Relaxed structures: MgZnO2

The crystal structure of MgZnO2 was changed from Pna21 to Pm, P3m1 or R-3m. The composition was held, and the atoms and the lattice relaxed within each structure's symmetry.

MgZnO2 (Pm), relaxed in LDA (CP2K):
{"group": "Pm", "cell": {"a": 5.13, "b": 6.476, "c": 5.607, "beta": 90.01}, "sites": [["Mg", "1a", 0.4956, 0, 0.1608], ["Mg", "1b", 0.0002, 0.5, 0.8396], ["Mg", "2c", 0.4964, 0.2502, 0.6658], ["O", "1a", 0.3835, 0, 0.829], ["O", "1a", 0.8831, 0, 0.1653], ["O", "1b", 0.3841, 0.5, 0.8331], ["O", "1b", 0.8798, 0.5, 0.1721], ["O", "2c", 0.382, 0.2493, 0.3316], ["O", "2c", 0.8826, 0.251, 0.6683], ["Zn", "1a", 0.001, 0, 0.8304], ["Zn", "1b", 0.4953, 0.5, 0.1676], ["Zn", "2c", 0.999, 0.2495, 0.3353]]}

MgZnO2 (R-3m), relaxed in LDA (CP2K):
{"group": "R-3m", "cell": {"a": 2.989, "c": 14.531}, "sites": [["Mg", "3a", 0, 0, 0], ["O", "6c", 0, 0, 0.2518], ["Zn", "3b", 0, 0, 0.5]]}
